Relaxed structures: Bi2OS2

Sheets with different numbers of (100) layers were taken from layered Bi2OS2, stacked as in the bulk. Indices refer to the conventional cell of the ordered crystal (C2/m). Each sheet stands free in vacuum, and its atoms and in-plane lattice relaxed.

Bi2OS2 (C2/m), relaxed in HSE06+D3 (VASP):
{"group": "C2/m", "cell": {"a": 10.996, "b": 4.11, "c": 10.586, "beta": 101.76}, "sites": [["Bi", "4i", 0.1142, 0, 0.384], ["Bi", "4i", 0.1986, 0, 0.8642], ["O", "4i", 0.2446, 0, 0.0696], ["S", "4i", 0.0865, 0.5, 0.2078], ["S", "4i", 0.1522, 0.5, 0.5882]]}

Bi2OS2 (C2/m), relaxed in rVV10 (our DFT code):
{"group": "C2/m", "cell": {"a": 11.077, "b": 4.102, "c": 10.896, "beta": 103.92}, "sites": [["Bi", "4i", 0.1069, 0, 0.3826], ["Bi", "4i", 0.2078, 0, 0.8605], ["O", "4i", 0.2245, 0, 0.0659], ["S", "4i", 0.0676, 0.5, 0.2031], ["S", "4i", 0.1538, 0.5, 0.592]]}

A sheet of Bi2OS2 (C2/m), 1 layer, relaxed in HSE06+D3 (VASP):
10
Lattice="10.3493 0 0 0 4.2177 0 0 0 16.9215" pbc="T T F"
S 8.497 2.109 6.757
Bi 6.722 0 7.049
S 4.688 2.109 7.379
Bi 1.92 0 7.876
O 1.331 2.109 8.301
O 10.282 0 8.621
Bi 9.692 2.109 9.045
S 6.925 0 9.543
Bi 4.89 2.109 9.872
S 3.116 0 10.165

A sheet of Bi2OS2 (C2/m), 1 layer, relaxed in rVV10 (our DFT code):
10
Lattice="10.4271 0 0 0 4.2883 0 0 0 16.9215" pbc="T T F"
S 8.565 2.144 6.663
Bi 6.766 0 7.013
S 4.681 2.144 7.357
Bi 1.97 0 7.89
O 1.365 2.144 8.323
O 10.335 0 8.598
Bi 9.73 2.144 9.032
S 7.018 0 9.565
Bi 4.934 2.144 9.908
S 3.135 0 10.259

A sheet of Bi2OS2 (C2/m), 1 layer, relaxed in r2SCAN+D3(BJ) (our DFT code):
10
Lattice="10.301 0 0 0 4.218 0 0 0 16.9215" pbc="T T F"
S 8.48 2.109 6.748
Bi 6.694 0 7.033
S 4.648 2.109 7.383
Bi 1.914 0 7.858
O 1.342 2.109 8.326
O 10.216 0 8.596
Bi 9.644 2.109 9.064
S 6.91 0 9.538
Bi 4.865 2.109 9.889
S 3.078 0 10.174

A sheet of Bi2OS2 (C2/m), 2 layers, relaxed in HSE06+D3 (VASP):
20
Lattice="10.4307 0 0 0 4.1768 0 0 0 22.2966" pbc="T T F"
S 8.66 2.088 6.704
Bi 6.889 0 6.996
S 4.833 2.088 7.35
Bi 2.067 0 7.828
O 1.486 2.088 8.317
O 0.04 0 8.466
Bi 9.903 2.088 8.993
S 7.088 0 9.501
Bi 5.037 2.088 9.852
S 3.242 0 10.134
S 9.735 0 12.163
Bi 7.94 2.088 12.445
S 5.888 0 12.795
Bi 3.074 2.088 13.304
O 2.506 0 13.83
O 1.06 2.088 13.979
Bi 0.479 0 14.469
S 8.144 2.088 14.947
Bi 6.087 0 15.301
S 4.316 2.088 15.592

A sheet of Bi2OS2 (C2/m), 2 layers, relaxed in rVV10 (our DFT code):
20
Lattice="10.562 0 0 0 4.2282 0 0 0 22.2966" pbc="T T F"
S 8.706 2.114 6.604
Bi 6.913 0 6.946
S 4.789 2.114 7.339
Bi 2.094 0 7.873
O 10.526 0 8.374
O 1.494 2.114 8.409
Bi 9.951 2.114 8.977
S 7.17 0 9.514
Bi 5.067 2.114 9.9
S 3.23 0 10.276
S 9.91 0 12.021
Bi 8.073 2.114 12.397
S 5.97 0 12.782
Bi 3.189 2.114 13.32
O 2.614 0 13.922
O 1.084 2.114 13.888
Bi 0.484 0 14.423
S 8.351 2.114 14.957
Bi 6.228 0 15.351
S 4.434 2.114 15.692

A sheet of Bi2OS2 (C2/m), 2 layers, relaxed in r2SCAN+D3(BJ) (our DFT code):
20
Lattice="10.3899 0 0 0 4.1758 0 0 0 22.2966" pbc="T T F"
S 8.632 2.088 6.711
Bi 6.85 0 6.994
S 4.78 2.088 7.372
Bi 2.051 0 7.841
O 1.482 2.088 8.367
O 0.012 0 8.47
Bi 9.847 2.088 9.033
S 7.067 0 9.514
Bi 5.005 2.088 9.887
S 3.195 0 10.178
S 9.731 0 12.119
Bi 7.921 2.088 12.41
S 5.859 0 12.782
Bi 3.079 2.088 13.264
O 2.525 0 13.827
O 1.054 2.088 13.929
Bi 0.485 0 14.456
S 8.146 2.088 14.925
Bi 6.076 0 15.302
S 4.294 2.088 15.585
